Relaxed structures: Hf2TlC

In Hf2TlC, one Tl atom in 8 was replaced by Ag, In or Sn. All runs used one cell of 32 atoms, in which the atoms and the lattice relaxed.

Hf2TlC (P63/mmc), relaxed in r2SCAN:
{"group": "P6_3/mmc", "cell": {"a": 3.333, "c": 14.758}, "sites": [["C", "2a", 0, 0, 0], ["Hf", "4f", "1/3", "2/3", 0.0818], ["Tl", "2d", "1/3", "2/3", 0.75]]}

Hf2TlC (P63/mmc), relaxed in PBEsol:
{"group": "P6_3/mmc", "cell": {"a": 3.306, "c": 14.685}, "sites": [["C", "2a", 0, 0, 0], ["Hf", "4f", "1/3", "2/3", 0.582], ["Tl", "2c", "1/3", "2/3", 0.25]]}

Hf2TlC (P63/mmc), relaxed in r2SCAN+SOC:
{"group": "P6_3/mmc", "cell": {"a": 3.331, "c": 14.672}, "sites": [["C", "2a", 0, 0, 0], ["Hf", "4f", "1/3", "2/3", 0.5823], ["Tl", "2c", "1/3", "2/3", 0.25]]}

Hf2TlC (P63/mmc), relaxed in HSE06:
{"group": "P6_3/mmc", "cell": {"a": 3.332, "c": 14.799}, "sites": [["C", "2a", 0, 0, 0], ["Hf", "4f", "1/3", "2/3", 0.0815], ["Tl", "2d", "1/3", "2/3", 0.75]]}

Ag substituting for Tl in Hf2TlC (P63/mmc), 1 in 8, relaxed in r2SCAN:
{"group": "P-6m2", "cell": {"a": 6.644, "c": 14.77}, "sites": [["Ag", "1a", 0, 0, 0], ["C", "2h", "1/3", "2/3", 0.2482], ["C", "6n", 0.3337, 0.1668, 0.2499], ["Hf", "2g", 0, 0, 0.3323], ["Hf", "2i", "2/3", "1/3", 0.1679], ["Hf", "6n", 0.0007, 0.5003, 0.3313], ["Hf", "6n", 0.1643, 0.3287, 0.1666], ["Tl", "1f", "2/3", "1/3", 0.5], ["Tl", "3j", 0.5018, 0.0035, 0], ["Tl", "3k", 0.1668, 0.3336, 0.5]]}

Ag substituting for Tl in Hf2TlC (P63/mmc), 1 in 8, relaxed in PBEsol:
{"group": "P-6m2", "cell": {"a": 6.591, "c": 14.689}, "sites": [["Ag", "1a", 0, 0, 0], ["C", "2h", "1/3", "2/3", 0.2481], ["C", "6n", 0.3334, 0.1667, 0.2497], ["Hf", "2g", 0, 0, 0.3323], ["Hf", "2i", "2/3", "1/3", 0.1677], ["Hf", "6n", 0.0006, 0.5003, 0.3314], ["Hf", "6n", 0.1646, 0.3293, 0.1663], ["Tl", "1f", "2/3", "1/3", 0.5], ["Tl", "3j", 0.5016, 0.0032, 0], ["Tl", "3k", 0.1668, 0.3336, 0.5]]}

Ag substituting for Tl in Hf2TlC (P63/mmc), 1 in 8, relaxed in r2SCAN+SOC:
{"group": "P-6m2", "cell": {"a": 6.64, "c": 14.685}, "sites": [["Ag", "1a", 0, 0, 0], ["C", "2h", "1/3", "2/3", 0.2484], ["C", "6n", 0.3337, 0.1668, 0.2501], ["Hf", "2g", 0, 0, 0.3328], ["Hf", "2i", "2/3", "1/3", 0.1675], ["Hf", "6n", 0.0006, 0.5003, 0.3318], ["Hf", "6n", 0.1644, 0.3289, 0.1662], ["Tl", "1f", "2/3", "1/3", 0.5], ["Tl", "3j", 0.5017, 0.0034, 0], ["Tl", "3k", 0.1668, 0.3337, 0.5]]}

Ag substituting for Tl in Hf2TlC (P63/mmc), 1 in 8, relaxed in HSE06:
{"group": "P-6m2", "cell": {"a": 6.643, "c": 14.816}, "sites": [["Ag", "1a", 0, 0, 0], ["C", "2h", "1/3", "2/3", 0.2485], ["C", "6n", 0.3337, 0.1669, 0.25], ["Hf", "2g", 0, 0, 0.3321], ["Hf", "2i", "2/3", "1/3", 0.1682], ["Hf", "6n", 0.0006, 0.5003, 0.3311], ["Hf", "6n", 0.1645, 0.3289, 0.1671], ["Tl", "1f", "2/3", "1/3", 0.5], ["Tl", "3j", 0.5017, 0.0035, 0], ["Tl", "3k", 0.1668, 0.3335, 0.5]]}

In substituting for Tl in Hf2TlC (P63/mmc), 1 in 8, relaxed in r2SCAN:
{"group": "P-6m2", "cell": {"a": 6.661, "c": 14.764}, "sites": [["C", "2h", "1/3", "2/3", 0.2499], ["C", "6n", 0.3335, 0.1667, 0.2501], ["Hf", "2g", 0, 0, 0.3318], ["Hf", "2i", "2/3", "1/3", 0.1682], ["Hf", "6n", 0.0002, 0.5001, 0.3318], ["Hf", "6n", 0.1663, 0.3326, 0.168], ["In", "1a", 0, 0, 0], ["Tl", "1f", "2/3", "1/3", 0.5], ["Tl", "3j", 0.0003, 0.5002, 0], ["Tl", "3k", 0.1666, 0.3333, 0.5]]}

In substituting for Tl in Hf2TlC (P63/mmc), 1 in 8, relaxed in PBEsol:
{"group": "P-6m2", "cell": {"a": 6.608, "c": 14.689}, "sites": [["C", "2h", "1/3", "2/3", 0.2498], ["C", "6n", 0.3334, 0.1667, 0.2501], ["Hf", "2g", 0, 0, 0.332], ["Hf", "2i", "2/3", "1/3", 0.168], ["Hf", "6n", 0.0001, 0.5001, 0.3319], ["Hf", "6n", 0.1664, 0.3327, 0.1678], ["In", "1a", 0, 0, 0], ["Tl", "1f", "2/3", "1/3", 0.5], ["Tl", "3j", 0.0004, 0.5002, 0], ["Tl", "3k", 0.1667, 0.3333, 0.5]]}

In substituting for Tl in Hf2TlC (P63/mmc), 1 in 8, relaxed in r2SCAN+SOC:
{"group": "P-6m2", "cell": {"a": 6.657, "c": 14.686}, "sites": [["C", "2h", "1/3", "2/3", 0.2501], ["C", "6n", 0.3335, 0.1668, 0.2503], ["Hf", "2g", 0, 0, 0.3324], ["Hf", "2i", "2/3", "1/3", 0.1678], ["Hf", "6n", 0.0001, 0.5, 0.3323], ["Hf", "6n", 0.1664, 0.3327, 0.1678], ["In", "1a", 0, 0, 0], ["Tl", "1f", "2/3", "1/3", 0.5], ["Tl", "3j", 0.0008, 0.5004, 0], ["Tl", "3k", 0.1666, 0.3333, 0.5]]}

In substituting for Tl in Hf2TlC (P63/mmc), 1 in 8, relaxed in HSE06:
{"group": "P-6m2", "cell": {"a": 6.659, "c": 14.806}, "sites": [["C", "2h", "1/3", "2/3", 0.2499], ["C", "6n", 0.3335, 0.1667, 0.2501], ["Hf", "2g", 0, 0, 0.3316], ["Hf", "2i", "2/3", "1/3", 0.1684], ["Hf", "6n", 0.0001, 0.5001, 0.3315], ["Hf", "6n", 0.1663, 0.3327, 0.1684], ["In", "1a", 0, 0, 0], ["Tl", "1f", "2/3", "1/3", 0.5], ["Tl", "3j", 0.0004, 0.5002, 0], ["Tl", "3k", 0.1667, 0.3333, 0.5]]}

Sn substituting for Tl in Hf2TlC (P63/mmc), 1 in 8, relaxed in r2SCAN:
{"group": "P-6m2", "cell": {"a": 6.668, "c": 14.724}, "sites": [["C", "2h", "1/3", "2/3", 0.2497], ["C", "6n", 0.3331, 0.1665, 0.2496], ["Hf", "2g", 0, 0, 0.3312], ["Hf", "2i", "2/3", "1/3", 0.1682], ["Hf", "6n", 0.0001, 0.5001, 0.3314], ["Hf", "6n", 0.1669, 0.3339, 0.1674], ["Sn", "1a", 0, 0, 0], ["Tl", "1f", "2/3", "1/3", 0.5], ["Tl", "3j", 0.5007, 0.0014, 0], ["Tl", "3k", 0.1666, 0.3332, 0.5]]}

Sn substituting for Tl in Hf2TlC (P63/mmc), 1 in 8, relaxed in PBEsol:
{"group": "P-6m2", "cell": {"a": 6.615, "c": 14.65}, "sites": [["C", "2h", "1/3", "2/3", 0.2496], ["C", "6n", 0.333, 0.1665, 0.2495], ["Hf", "2g", 0, 0, 0.3313], ["Hf", "2i", "2/3", "1/3", 0.1679], ["Hf", "6n", 0.0001, 0.5001, 0.3315], ["Hf", "6n", 0.1669, 0.3338, 0.1672], ["Sn", "1a", 0, 0, 0], ["Tl", "1f", "2/3", "1/3", 0.5], ["Tl", "3j", 0.5006, 0.0011, 0], ["Tl", "3k", 0.1666, 0.3332, 0.5]]}

Sn substituting for Tl in Hf2TlC (P63/mmc), 1 in 8, relaxed in r2SCAN+SOC:
{"group": "P-6m2", "cell": {"a": 6.664, "c": 14.642}, "sites": [["C", "2h", "1/3", "2/3", 0.2499], ["C", "6n", 0.3331, 0.1665, 0.2497], ["Hf", "2g", 0, 0, 0.3318], ["Hf", "2i", "2/3", "1/3", 0.1678], ["Hf", "6n", 0.0001, 0.5, 0.332], ["Hf", "6n", 0.167, 0.334, 0.1671], ["Sn", "1a", 0, 0, 0], ["Tl", "1f", "2/3", "1/3", 0.5], ["Tl", "3j", 0.5006, 0.0011, 0], ["Tl", "3k", 0.1666, 0.3332, 0.5]]}

Sn substituting for Tl in Hf2TlC (P63/mmc), 1 in 8, relaxed in HSE06:
{"group": "P-6m2", "cell": {"a": 6.665, "c": 14.758}, "sites": [["C", "2h", "1/3", "2/3", 0.2496], ["C", "6n", 0.3331, 0.1665, 0.2494], ["Hf", "2g", 0, 0, 0.3308], ["Hf", "2i", "2/3", "1/3", 0.1682], ["Hf", "6n", 0.0001, 0.5, 0.331], ["Hf", "6n", 0.1669, 0.3339, 0.1675], ["Sn", "1a", 0, 0, 0], ["Tl", "1f", "2/3", "1/3", 0.5], ["Tl", "3j", 0.5007, 0.0013, 0], ["Tl", "3k", 0.1666, 0.3331, 0.5]]}
